Relaxed structures: IrNi5

Films of IrNi5 with (10-10) faces were cut to different thicknesses. Each has the bulk's composition, and bare surfaces. Indices refer to the conventional cell of the ordered crystal (P-62m). On the hexagonal axes of the simpler crystal in which Ni and Ir aren't told apart, (10-10) is of the type {11-20}. The in-plane lattice was held at the bulk's, and all atoms relaxed.

The (10-10) surface of IrNi5 (P-62m), 3.8 Å film, spin-polarized, relaxed in PBEsol:
6
Lattice="4.3331 0 0 0 4.1054 0 0 0 15.5252" pbc="T T F"
Ni 0.033 0 6.611
Ni 1.41 2.053 6.617
Ir 2.208 0 7.763
Ni 3.574 2.053 7.763
Ni 0.033 0 8.915
Ni 1.41 2.053 8.908

The (10-10) surface of IrNi5 (P-62m), 7.5 Å film, spin-polarized, relaxed in PBEsol:
12
Lattice="4.3331 0 0 0 4.1054 0 0 0 19.2788" pbc="T T F"
Ni 0.027 0 6.625
Ni 1.403 2.053 6.657
Ir 2.193 0 7.733
Ni 3.598 2.053 7.75
Ni 0.013 0 9.03
Ni 1.432 2.053 9.046
Ni 2.179 0 10.249
Ni 3.598 2.053 10.233
Ir 0.027 0 11.546
Ni 1.432 2.053 11.529
Ni 3.57 2.053 12.622
Ni 2.193 0 12.654

The (10-10) surface of IrNi5 (P-62m), 11.3 Å film, spin-polarized, relaxed in PBEsol:
18
Lattice="4.3331 0 0 0 4.1054 0 0 0 23.0324" pbc="T T F"
Ni 0.016 0 6.619
Ni 1.402 2.053 6.657
Ir 2.182 0 7.726
Ni 3.595 2.053 7.753
Ni 0.004 0 9.025
Ni 1.438 2.053 9.054
Ni 2.177 0 10.263
Ni 3.612 2.053 10.262
Ir 0.011 0 11.516
Ni 1.468 2.053 11.516
Ni 2.177 0 12.769
Ni 3.612 2.053 12.771
Ni 0.004 0 14.007
Ni 1.438 2.053 13.978
Ir 2.182 0 15.307
Ni 3.595 2.053 15.279
Ni 0.016 0 16.414
Ni 1.402 2.053 16.375

The (10-10) surface of IrNi5 (P-62m), 15.0 Å film, spin-polarized, relaxed in PBEsol:
24
Lattice="4.3331 0 0 0 4.1054 0 0 0 26.786" pbc="T T F"
Ni 0.014 0 6.623
Ni 1.395 2.053 6.665
Ir 2.18 0 7.724
Ni 3.589 2.053 7.754
Ni 0.003 0 9.029
Ni 1.435 2.053 9.059
Ni 2.175 0 10.261
Ni 3.609 2.053 10.264
Ir 0.009 0 11.513
Ni 1.468 2.053 11.52
Ni 2.175 0 12.766
Ni 3.614 2.053 12.781
Ni 0.008 0 14.02
Ni 1.447 2.053 14.005
Ir 2.175 0 15.274
Ni 3.634 2.053 15.266
Ni 0.008 0 16.525
Ni 1.443 2.053 16.522
Ni 3.602 2.053 17.727
Ni 2.169 0 17.758
Ni 1.423 2.053 19.032
Ir 0.013 0 19.062
Ni 3.561 2.053 20.121
Ni 2.18 0 20.164
